Relaxed structures: Ti3Fe2Pd

Biaxial strain was applied to Ti3Fe2Pd in the (001) plane. Positive strain is tensile. Indices refer to the conventional cell of the ordered crystal (P4/mmm). The atoms and the rest of the lattice relaxed, so that the only stress is the imposed one.

Ti3Fe2Pd (P4/mmm), relaxed in PBEsol (VASP):
{"group": "P4/mmm", "cell": {"a": 2.86, "c": 9.759}, "sites": [["Fe", "2h", 0.5, 0.5, 0.1529], ["Pd", "1d", 0.5, 0.5, 0.5], ["Ti", "1a", 0, 0, 0], ["Ti", "2g", 0, 0, 0.3051]]}

Ti3Fe2Pd (P4/mmm), relaxed in SG4 (VASP):
{"group": "P4/mmm", "cell": {"a": 2.865, "c": 9.762}, "sites": [["Fe", "2h", 0.5, 0.5, 0.153], ["Pd", "1d", 0.5, 0.5, 0.5], ["Ti", "1a", 0, 0, 0], ["Ti", "2g", 0, 0, 0.3055]]}

Ti3Fe2Pd (P4/mmm), +1% biaxial strain in the (001) plane, relaxed in r2SCAN (VASP):
{"group": "P4/mmm", "cell": {"a": 2.92, "c": 9.708}, "sites": [["Fe", "2h", 0.5, 0.5, 0.1543], ["Pd", "1d", 0.5, 0.5, 0.5], ["Ti", "1a", 0, 0, 0], ["Ti", "2g", 0, 0, 0.3067]]}

Ti3Fe2Pd (P4/mmm), +1% biaxial strain in the (001) plane, relaxed in PBEsol (VASP):
{"group": "P4/mmm", "cell": {"a": 2.889, "c": 9.66}, "sites": [["Fe", "2h", 0.5, 0.5, 0.1537], ["Pd", "1d", 0.5, 0.5, 0.5], ["Ti", "1a", 0, 0, 0], ["Ti", "2g", 0, 0, 0.3061]]}

Ti3Fe2Pd (P4/mmm), +1% biaxial strain in the (001) plane, relaxed in SG4 (VASP):
{"group": "P4/mmm", "cell": {"a": 2.894, "c": 9.66}, "sites": [["Fe", "2h", 0.5, 0.5, 0.154], ["Pd", "1d", 0.5, 0.5, 0.5], ["Ti", "1a", 0, 0, 0], ["Ti", "2g", 0, 0, 0.3065]]}

Ti3Fe2Pd (P4/mmm), +2% biaxial strain in the (001) plane, relaxed in r2SCAN (VASP):
{"group": "P4/mmm", "cell": {"a": 2.949, "c": 9.596}, "sites": [["Fe", "2h", 0.5, 0.5, 0.1554], ["Pd", "1d", 0.5, 0.5, 0.5], ["Ti", "1a", 0, 0, 0], ["Ti", "2g", 0, 0, 0.3083]]}

Ti3Fe2Pd (P4/mmm), +2% biaxial strain in the (001) plane, relaxed in PBEsol (VASP):
{"group": "P4/mmm", "cell": {"a": 2.918, "c": 9.535}, "sites": [["Fe", "2h", 0.5, 0.5, 0.1551], ["Pd", "1d", 0.5, 0.5, 0.5], ["Ti", "1a", 0, 0, 0], ["Ti", "2g", 0, 0, 0.3077]]}

Ti3Fe2Pd (P4/mmm), +2% biaxial strain in the (001) plane, relaxed in SG4 (VASP):
{"group": "P4/mmm", "cell": {"a": 2.923, "c": 9.537}, "sites": [["Fe", "2h", 0.5, 0.5, 0.1553], ["Pd", "1d", 0.5, 0.5, 0.5], ["Ti", "1a", 0, 0, 0], ["Ti", "2g", 0, 0, 0.3081]]}

Ti3Fe2Pd (P4/mmm), +3% biaxial strain in the (001) plane, relaxed in r2SCAN (VASP):
{"group": "P4/mmm", "cell": {"a": 2.978, "c": 9.482}, "sites": [["Fe", "2h", 0.5, 0.5, 0.1566], ["Pd", "1d", 0.5, 0.5, 0.5], ["Ti", "1a", 0, 0, 0], ["Ti", "2g", 0, 0, 0.31]]}

Ti3Fe2Pd (P4/mmm), +3% biaxial strain in the (001) plane, relaxed in PBEsol (VASP):
{"group": "P4/mmm", "cell": {"a": 2.946, "c": 9.407}, "sites": [["Fe", "2h", 0.5, 0.5, 0.1566], ["Pd", "1d", 0.5, 0.5, 0.5], ["Ti", "1a", 0, 0, 0], ["Ti", "2g", 0, 0, 0.3093]]}

Ti3Fe2Pd (P4/mmm), +3% biaxial strain in the (001) plane, relaxed in SG4 (VASP):
{"group": "P4/mmm", "cell": {"a": 2.951, "c": 9.409}, "sites": [["Fe", "2h", 0.5, 0.5, 0.1568], ["Pd", "1d", 0.5, 0.5, 0.5], ["Ti", "1a", 0, 0, 0], ["Ti", "2g", 0, 0, 0.3098]]}

Ti3Fe2Pd (P4/mmm), +3% biaxial strain in the (001) plane, other dimensions held, relaxed in r2SCAN (VASP):
{"group": "P4/mmm", "cell": {"a": 2.978, "c": 9.807}, "sites": [["Fe", "2h", 0.5, 0.5, 0.1545], ["Pd", "1d", 0.5, 0.5, 0.5], ["Ti", "1a", 0, 0, 0], ["Ti", "2g", 0, 0, 0.3067]]}

Ti3Fe2Pd (P4/mmm), +3% biaxial strain in the (001) plane, other dimensions held, relaxed in PBEsol (VASP):
{"group": "P4/mmm", "cell": {"a": 2.946, "c": 9.759}, "sites": [["Fe", "2h", 0.5, 0.5, 0.1541], ["Pd", "1d", 0.5, 0.5, 0.5], ["Ti", "1a", 0, 0, 0], ["Ti", "2g", 0, 0, 0.3059]]}

Ti3Fe2Pd (P4/mmm), +3% biaxial strain in the (001) plane, other dimensions held, relaxed in SG4 (VASP):
{"group": "P4/mmm", "cell": {"a": 2.951, "c": 9.762}, "sites": [["Fe", "2h", 0.5, 0.5, 0.1543], ["Pd", "1d", 0.5, 0.5, 0.5], ["Ti", "1a", 0, 0, 0], ["Ti", "2g", 0, 0, 0.3064]]}
